Relaxed structures: Hf4InGa

A uniaxial stress strained Hf4InGa along [010]. Positive strain is tensile. Indices refer to the conventional cell of the ordered crystal (Cmmm). On the tetragonal axes of the simpler crystal in which In and Ga aren't told apart, [010] is of the type <001>. The atoms and the rest of the lattice relaxed, so that the only stress is the imposed one.

Hf4InGa (Cmmm), -1.2% uniaxial strain along [010], relaxed in r2SCAN (VASP):
{"group": "Cmmm", "cell": {"a": 4.844, "b": 10.583, "c": 4.846}, "sites": [["Ga", "2c", 0, 0.5, 0.5], ["Hf", "4i", 0, 0.3372, 0], ["Hf", "4j", 0, 0.1624, 0.5], ["In", "2a", 0, 0, 0]]}

Hf4InGa (Cmmm), -1.2% uniaxial strain along [010], relaxed in PBEsol (VASP):
{"group": "Cmmm", "cell": {"a": 4.801, "b": 10.568, "c": 4.802}, "sites": [["Ga", "2c", 0, 0.5, 0.5], ["Hf", "4i", 0, 0.3371, 0], ["Hf", "4j", 0, 0.1625, 0.5], ["In", "2a", 0, 0, 0]]}

Hf4InGa (Cmmm), +1.2% uniaxial strain along [010], relaxed in r2SCAN (VASP):
{"group": "Cmmm", "cell": {"a": 4.795, "b": 10.84, "c": 4.802}, "sites": [["Ga", "2c", 0, 0.5, 0.5], ["Hf", "4i", 0, 0.337, 0], ["Hf", "4j", 0, 0.1624, 0.5], ["In", "2a", 0, 0, 0]]}

Hf4InGa (Cmmm), +1.2% uniaxial strain along [010], relaxed in PBEsol (VASP):
{"group": "Cmmm", "cell": {"a": 4.749, "b": 10.825, "c": 4.755}, "sites": [["Ga", "2c", 0, 0.5, 0.5], ["Hf", "4i", 0, 0.3369, 0], ["Hf", "4j", 0, 0.1625, 0.5], ["In", "2a", 0, 0, 0]]}

Hf4InGa (Cmmm), +2.4% uniaxial strain along [010], relaxed in r2SCAN (VASP):
{"group": "Cmmm", "cell": {"a": 4.769, "b": 10.969, "c": 4.779}, "sites": [["Ga", "2c", 0, 0.5, 0.5], ["Hf", "4i", 0, 0.3369, 0], ["Hf", "4j", 0, 0.1624, 0.5], ["In", "2a", 0, 0, 0]]}

Hf4InGa (Cmmm), +2.4% uniaxial strain along [010], relaxed in PBEsol (VASP):
{"group": "Cmmm", "cell": {"a": 4.723, "b": 10.953, "c": 4.732}, "sites": [["Ga", "2c", 0, 0.5, 0.5], ["Hf", "4i", 0, 0.3368, 0], ["Hf", "4j", 0, 0.1625, 0.5], ["In", "2a", 0, 0, 0]]}

Hf4InGa (Cmmm), +2.4% uniaxial strain along [010], other dimensions held, relaxed in r2SCAN (VASP):
{"group": "Cmmm", "cell": {"a": 4.82, "b": 10.969, "c": 4.824}, "sites": [["Ga", "2c", 0, 0.5, 0.5], ["Hf", "4i", 0, 0.3368, 0], ["Hf", "4j", 0, 0.1625, 0.5], ["In", "2a", 0, 0, 0]]}

Hf4InGa (Cmmm), +2.4% uniaxial strain along [010], other dimensions held, relaxed in PBEsol (VASP):
{"group": "Cmmm", "cell": {"a": 4.775, "b": 10.953, "c": 4.779}, "sites": [["Ga", "2c", 0, 0.5, 0.5], ["Hf", "4i", 0, 0.3367, 0], ["Hf", "4j", 0, 0.1627, 0.5], ["In", "2a", 0, 0, 0]]}
